Relaxed structures: MoN

Hydrostatic pressure was applied to MoN. The atoms and the lattice relaxed at each pressure.

MoN (P63mc), relaxed in r2SCAN (VASP):
{"group": "P6_3mc", "cell": {"a": 5.746, "c": 5.646}, "sites": [["Mo", "2a", 0, 0, 0.4957], ["Mo", "6c", 0.0286, 0.5143, 0.0018], ["N", "2b", "1/3", "2/3", 0.7263], ["N", "6c", 0.1665, 0.3331, 0.2584]]}

MoN (P63mc), at 5 GPa, relaxed in r2SCAN (VASP):
{"group": "P6_3mc", "cell": {"a": 5.714, "c": 5.629}, "sites": [["Mo", "2a", 0, 0, 0.4964], ["Mo", "6c", 0.0275, 0.5137, 0.0016], ["N", "2b", "1/3", "2/3", 0.7262], ["N", "6c", 0.1666, 0.3332, 0.2584]]}

MoN (P63mc), at 5 GPa, relaxed in PBEsol (VASP):
{"group": "P6_3mc", "cell": {"a": 5.658, "c": 5.606}, "sites": [["Mo", "2a", 0, 0, 0.4956], ["Mo", "6c", 0.0202, 0.5101, 0.0017], ["N", "2b", "1/3", "2/3", 0.7317], ["N", "6c", 0.1666, 0.3332, 0.2567]]}

MoN (P63mc), at 10 GPa, relaxed in r2SCAN (VASP):
{"group": "P6_3mc", "cell": {"a": 5.685, "c": 5.613}, "sites": [["Mo", "2a", 0, 0, 0.497], ["Mo", "6c", 0.0265, 0.5133, 0.0014], ["N", "2b", "1/3", "2/3", 0.7262], ["N", "6c", 0.1666, 0.3333, 0.2584]]}

MoN (P63mc), at 10 GPa, relaxed in PBEsol (VASP):
{"group": "P6_3mc", "cell": {"a": 5.63, "c": 5.591}, "sites": [["Mo", "2a", 0, 0, 0.4962], ["Mo", "6c", 0.0192, 0.5096, 0.0015], ["N", "2b", "1/3", "2/3", 0.732], ["N", "6c", 0.1666, 0.3333, 0.2566]]}

MoN (P63mc), at 15 GPa, relaxed in r2SCAN (VASP):
{"group": "P6_3mc", "cell": {"a": 5.657, "c": 5.598}, "sites": [["Mo", "2a", 0, 0, 0.4974], ["Mo", "6c", 0.0256, 0.5128, 0.0012], ["N", "2b", "1/3", "2/3", 0.7263], ["N", "6c", 0.1667, 0.3333, 0.2583]]}

MoN (P63mc), at 15 GPa, relaxed in PBEsol (VASP):
{"group": "P6_3mc", "cell": {"a": 5.604, "c": 5.576}, "sites": [["Mo", "2a", 0, 0, 0.4967], ["Mo", "6c", 0.0183, 0.5092, 0.0013], ["N", "2b", "1/3", "2/3", 0.7323], ["N", "6c", 0.1667, 0.3333, 0.2565]]}

MoN (P63mc), at 20 GPa, relaxed in r2SCAN (VASP):
{"group": "P6_3mc", "cell": {"a": 5.631, "c": 5.583}, "sites": [["Mo", "2a", 0, 0, 0.4978], ["Mo", "6c", 0.0249, 0.5125, 0.0012], ["N", "2b", "1/3", "2/3", 0.7263], ["N", "6c", 0.1667, 0.3334, 0.2582]]}

MoN (P63mc), at 20 GPa, relaxed in PBEsol (VASP):
{"group": "P6_3mc", "cell": {"a": 5.578, "c": 5.563}, "sites": [["Mo", "2a", 0, 0, 0.4972], ["Mo", "6c", 0.0172, 0.5086, 0.0011], ["N", "2b", "1/3", "2/3", 0.7329], ["N", "6c", 0.1667, 0.3334, 0.2564]]}
